Tetragonal Fe4Pt5Ni from first principles

The starting structure is a calculated one from the Alexandria database (agm006033011).

How was it computed?
We optimised the atoms and lattice with plane-wave r2SCAN in VASP, keeping the symmetry. We then ran optPBE-vdW (VASP) on the result. For comparison we relaxed it with PBEsol (VASP) and the machine-learned potential PET-OMat-S.

Computing times, on virtual CPUs of a shared AMD EPYC server
Method | k-points | One run
r2SCAN (VASP) | 12×12×2 | not given
r2SCAN (GPAW) | 12×12×2 | 14 min on 8 CPUs
PBEsol (VASP) | 12×12×2 | not given
optPBE-vdW (VASP) | 12×12×2 | not given
PET-OMat-S | n/a | under 1 s on 1 CPU
PBEsol+DMFT (w2dynamics) | 12×12×2 | not given
One run is the wall time to compute the 10-atom cell from scratch, at fixed geometry with those k-points, plus any analysis of its bands, orbitals and charges, which differs between methods. DMFT's k-points and times are for primitive cells, which can have fewer atoms, and one run covers its bands and all the iterations of its loop.

r2SCAN tends to overstate a metal's moments. optPBE-vdW is a nonlocal van der Waals functional whose exchange was fitted to molecular dimers. The density of states is a broadened average over interpolated bands, and can be 20% or more from the value at the Fermi level itself. The spins were started parallel, and another order may lie lower. The k-mesh alone can make changes of about 3% in the density of states, so its trend here is hardly resolved.

Where are the atoms?
Tetragonal, P4/mmm (No. 123), with a = 2.727 Å, c = 18.497 Å
Fe 2g (0, 0, 0.1975), 2g (0, 0, 0.3992)
Ni 1a (0, 0, 0)
Pt 1d (1/2, 1/2, 1/2), 2h (1/2, 1/2, 0.0976), 2h (1/2, 1/2, 0.2984)

What does the calculation predict?
Property | r2SCAN | PBEsol | PET-OMat-S | optPBE-vdW
Formation energy (eV/atom) | −0.298 | −0.183 | −0.214 | n/a
Spin moment per atom (μB) | 1.54 | 1.36 | n/a | 1.39
Volume per atom (Å³) | 13.75 | 13.28 | 13.85 | n/a
Bulk modulus (GPa) | n/a | n/a | 182 | n/a
Density of states at E_F (states/eV per atom) | 0.77 | 0.89 | n/a | 0.91

It has no band gap in r2SCAN, and the states at the Fermi level are mainly Fe d, Pt d and Ni d. Dynamical mean-field theory (PBEsol+DMFT in w2dynamics; U = 6.6 eV and J = 0.82 eV on Fe d; U = 8.5 eV and J = 0.93 eV on Ni d) describes the paramagnet at 600 K. Such results depend on U and J. The paramagnet is a bad metal, in which d electrons of Fe scatter too strongly to form quasiparticles, so it has no mass enhancement. It has unscreened d moments of up to 2.7 μB.

What is known of its stability?
At 0 K, PET-OMat-S finds no imaginary vibration at the zone centre.